Relaxed structures: CsRhSe2

In CsRhSe2, a fraction x of the Se atoms was replaced by S. Every composition used one cell of 8 atoms with 4 of these sites, and the atoms and the lattice relaxed.

CsRhSe2 (R-3m), relaxed in HSE06:
{"group": "R-3m", "cell": {"a": 3.894, "c": 23.066}, "sites": [["Cs", "3a", 0, 0, 0], ["Rh", "3b", 0, 0, 0.5], ["Se", "6c", 0, 0, 0.2174]]}

CsRhSe2 (R-3m), relaxed in PBEsol:
{"group": "R-3m", "cell": {"a": 3.905, "c": 22.299}, "sites": [["Cs", "3a", 0, 0, 0], ["Rh", "3b", 0, 0, 0.5], ["Se", "6c", 0, 0, 0.2173]]}

Cs2Rh2Se3S (Cm), relaxed in PBEsol:
{"group": "Cm", "cell": {"a": 14.908, "b": 3.859, "c": 6.687, "beta": 98.51}, "sites": [["Cs", "2a", 0.0004, 0.5, 0.507], ["Cs", "2a", 0.0089, 0, 0.9941], ["Rh", "2a", 0.2459, 0, 0.7533], ["Rh", "2a", 0.2479, 0.5, 0.2451], ["S", "2a", 0.1767, 0.5, 0.894], ["Se", "2a", 0.1706, 0, 0.3898], ["Se", "2a", 0.3223, 0.5, 0.6089], ["Se", "2a", 0.3272, 0, 0.1077]]}

Cs2Rh2Se3S (Cm), relaxed in r2SCAN:
{"group": "Cm", "cell": {"a": 15.428, "b": 3.871, "c": 6.705, "beta": 98.2}, "sites": [["Cs", "2a", 0.4915, 0.5, 0.0049], ["Cs", "2a", 0.5, 0, 0.4947], ["Rh", "2a", 0.2518, 0, 0.7545], ["Rh", "2a", 0.2535, 0.5, 0.2467], ["S", "2a", 0.3243, 0, 0.1063], ["Se", "2a", 0.1725, 0.5, 0.8924], ["Se", "2a", 0.1767, 0, 0.3907], ["Se", "2a", 0.3297, 0.5, 0.6099]]}

CsRhSeS (R3m), relaxed in HSE06:
{"group": "R3m", "cell": {"a": 3.808, "c": 22.655}, "sites": [["Cs", "3a", 0, 0, 0.006], ["Rh", "3a", 0, 0, 0.4964], ["S", "3a", 0, 0, 0.7818], ["Se", "3a", 0, 0, 0.2158]]}

CsRhSeS (R3m), relaxed in PBEsol:
{"group": "R3m", "cell": {"a": 3.814, "c": 21.948}, "sites": [["Cs", "3a", 0, 0, 0.9936], ["Rh", "3a", 0, 0, 0.5042], ["S", "3a", 0, 0, 0.2179], ["Se", "3a", 0, 0, 0.7843]]}

CsRhSeS (R3m), relaxed in r2SCAN:
{"group": "R3m", "cell": {"a": 3.828, "c": 22.698}, "sites": [["Cs", "3a", 0, 0, 0.9942], ["Rh", "3a", 0, 0, 0.5036], ["S", "3a", 0, 0, 0.2184], ["Se", "3a", 0, 0, 0.7838]]}

Cs2Rh2SeS3 (Cm), relaxed in PBEsol:
{"group": "Cm", "cell": {"a": 14.614, "b": 3.772, "c": 6.536, "beta": 98.41}, "sites": [["Cs", "2a", 0.4908, 0, 0.5016], ["Cs", "2a", 0.4992, 0.5, 0.9923], ["Rh", "2a", 0.2522, 0, 0.7555], ["Rh", "2a", 0.2542, 0.5, 0.2473], ["S", "2a", 0.1794, 0.5, 0.8953], ["S", "2a", 0.3233, 0.5, 0.6093], ["S", "2a", 0.3281, 0, 0.1078], ["Se", "2a", 0.1728, 0, 0.3908]]}

Cs2Rh2SeS3 (Cm), relaxed in r2SCAN:
{"group": "Cm", "cell": {"a": 15.114, "b": 3.787, "c": 6.56, "beta": 98.13}, "sites": [["Cs", "2a", 0.0003, 0, 0.0067], ["Cs", "2a", 0.0089, 0.5, 0.4995], ["Rh", "2a", 0.2463, 0, 0.7527], ["Rh", "2a", 0.2481, 0.5, 0.2447], ["S", "2a", 0.1715, 0.5, 0.8923], ["S", "2a", 0.1757, 0, 0.3902], ["S", "2a", 0.3216, 0, 0.105], ["Se", "2a", 0.3276, 0.5, 0.6091]]}

CsRhS2 (C2/m), relaxed in HSE06:
{"group": "C2/m", "cell": {"a": 6.454, "b": 3.727, "c": 7.678, "beta": 106.28}, "sites": [["Cs", "2a", 0, 0, 0], ["Rh", "2d", 0, 0.5, 0.5], ["S", "4i", 0.2166, 0, 0.6498]]}

CsRhS2 (started in C2/m), relaxed in PBEsol:
{"group": "R-3m", "cell": {"a": 3.732, "c": 21.412}, "sites": [["Cs", "3a", 0, 0, 0], ["Rh", "3b", 0, 0, 0.5], ["S", "6c", 0, 0, 0.2163]]}

CsRhS2 (started in C2/m), relaxed in r2SCAN:
{"group": "R-3m", "cell": {"a": 3.747, "c": 22.16}, "sites": [["Cs", "3a", 0, 0, 0], ["Rh", "3b", 0, 0, 0.5], ["S", "6c", 0, 0, 0.2168]]}
